Computed properties of Au2GeS3 (Fdd2)

Au2GeS3 was modelled from Cu2GeS3 (Cc) by replacing Cu by Au, then relaxing it anew from a structure of space group Fdd2.

How was it computed?
Structure relaxed by PBEsol in the program VASP. Also run on that structure: the hybrid PBE0@PBE (GPAW). Relaxed separately: the machine-learned potential PET-OMat-S.

Computing times, on virtual CPUs of a shared Intel Xeon server
Method | k-points | One run
PBEsol (VASP) | 3×3×3 | not given
PBE0@PBE (GPAW) | 2×2×2 | 9.7 min on 6 CPUs
PET-OMat-S | n/a | under 1 s on 1 CPU
One run is the wall time to compute the 24-atom cell from scratch, at fixed geometry with those k-points, plus any analysis of its bands, orbitals and charges, which differs between methods.

An atom moved by 1.1 Å as the cell relaxed, so its bonds may not be those that it was built with. The formation energy's elemental references include the S8 molecule.

Where are the atoms?
data_Au2GeS3
_symmetry_space_group_name_H-M 'Fdd2'
_symmetry_Int_Tables_number 43
_cell_length_a 7.758
_cell_length_b 24.29
_cell_length_c 10.927
_cell_angle_alpha 90
_cell_angle_beta 90
_cell_angle_gamma 90
loop_
_atom_site_label
_atom_site_fract_x
_atom_site_fract_y
_atom_site_fract_z
S1 0.0069 0.0845 0.2131
S2 0.2081 0.0154 0.4607
S3 0.0232 0.4054 0.2099
Au1 0.008 0.3152 0.0761
Au2 0 0 0.9779
Au3 0 0 0.6769
Ge1 0.2497 0.089 0.3378

What does the calculation predict?
Band gap (eV): PBEsol gives 0.60, PBE0@PBE gives 1.93
Formation energy (eV/atom): PBEsol gives −0.097, PET-OMat-S gives −0.099
Volume per atom (Å³): PBEsol gives 21.45, PET-OMat-S gives 23.43
Bulk modulus (GPa): PET-OMat-S gives 28
Harmonic-mean electron mass (m_e): PBEsol gives 0.369

In PBEsol the gap is indirect; the valence edge is mainly Au d and S p. Local-orbital PBEsol in the program CP2K disagrees on the harmonic-mean electron mass, giving 0.473 m_e.

What is known of its stability?
At 0 K, PET-OMat-S finds no imaginary vibration at the zone centre.